Relaxed structures: InGaAl2P4

Shear strain was applied to InGaAl2P4 between [001] and [100]. The strain is the decrease of the right angle between them, in hundredths of a radian. Indices refer to the conventional cell of the ordered crystal (Pm). Only the atoms relaxed in the strained cells.

InGaAl2P4 (Pm), relaxed in LDA (VASP):
{"group": "Pm", "cell": {"a": 6.418, "b": 3.896, "c": 6.749, "beta": 90.11}, "sites": [["Al", "1a", 0.0007, 0, 0.3369], ["Al", "1a", 0.5, 0, 0.6685], ["Ga", "1b", 0.9994, 0.5, 0.8287], ["In", "1b", 0.4973, 0.5, 0.1649], ["P", "1a", 0.1293, 0, 0.6689], ["P", "1a", 0.6356, 0, 0.3498], ["P", "1b", 0.1058, 0.5, 0.1641], ["P", "1b", 0.632, 0.5, 0.8182]]}

InGaAl2P4 (Pm), +2.25% shear strain between [001] and [100], relaxed in LDA (VASP):
{"group": "Pm", "cell": {"a": 6.418, "b": 3.896, "c": 6.75, "beta": 91.18}, "sites": [["Al", "1a", 0.0008, 0, 0.6625], ["Al", "1a", 0.5001, 0, 0.3303], ["Ga", "1b", 0.9994, 0.5, 0.1707], ["In", "1b", 0.4971, 0.5, 0.8336], ["P", "1a", 0.1294, 0, 0.3324], ["P", "1a", 0.6354, 0, 0.6512], ["P", "1b", 0.1057, 0.5, 0.8368], ["P", "1b", 0.6323, 0.5, 0.1825]]}

InGaAl2P4 (Pm), +4.5% shear strain between [001] and [100], relaxed in LDA (VASP):
{"group": "Pm", "cell": {"a": 6.419, "b": 3.896, "c": 6.751, "beta": 92.47}, "sites": [["Al", "1a", 0.0008, 0, 0.6619], ["Al", "1a", 0.5002, 0, 0.3293], ["Ga", "1b", 0.9993, 0.5, 0.1701], ["In", "1b", 0.4969, 0.5, 0.8322], ["P", "1a", 0.1295, 0, 0.3335], ["P", "1a", 0.6352, 0, 0.6524], ["P", "1b", 0.1057, 0.5, 0.8375], ["P", "1b", 0.6325, 0.5, 0.1832]]}

InGaAl2P4 (Pm), +6.75% shear strain between [001] and [100], relaxed in LDA (VASP):
{"group": "Pm", "cell": {"a": 6.42, "b": 3.896, "c": 6.753, "beta": 93.76}, "sites": [["Al", "1a", 0.0008, 0, 0.661], ["Al", "1a", 0.5002, 0, 0.3284], ["Ga", "1b", 0.9991, 0.5, 0.1693], ["In", "1b", 0.4966, 0.5, 0.8309], ["P", "1a", 0.1297, 0, 0.3343], ["P", "1a", 0.6351, 0, 0.6538], ["P", "1b", 0.1056, 0.5, 0.838], ["P", "1b", 0.6328, 0.5, 0.1843]]}
